Relaxed structures: RuIr2VO8

One point defect at a time was put into RuIr2VO8: O vacancy (site 2 of 4); O vacancy (site 3 of 4). The perfect cell has 24 atoms. Its lattice was held, and the atoms relaxed.

A neutral O vacancy (site 3 of 4) in RuIr2VO8 (Cmm2), 24-atom cell, spin-polarized, relaxed in PBE:
23
Lattice="0 6.3999 0 0 0 6.417 6.2006 -3.1999 -3.2085" pbc="T T T"
O 6.154 -0.043 -1.961
O 6.168 -3.127 -1.235
O 3.139 3.151 -1.237
O 4.667 -1.276 0
Ir 3.126 0.004 0
O 1.542 1.233 0
O 4.696 1.257 0
Ir 1.545 3.189 0
V 4.649 3.186 0
O 1.541 5.165 0
O 6.168 -3.127 1.235
O 3.139 3.151 1.237
O 6.154 -0.043 1.961
O 3.147 0.056 1.981
O 4.626 -1.946 3.208
V 4.658 -0.056 3.209
Ir 1.554 0.234 3.209
O 4.643 1.921 3.209
Ir 3.017 3.118 3.209
Ru 0.075 3.171 3.209
Ru 6.178 3.194 3.209
O 1.534 4.373 3.209
O 3.147 0.056 4.436
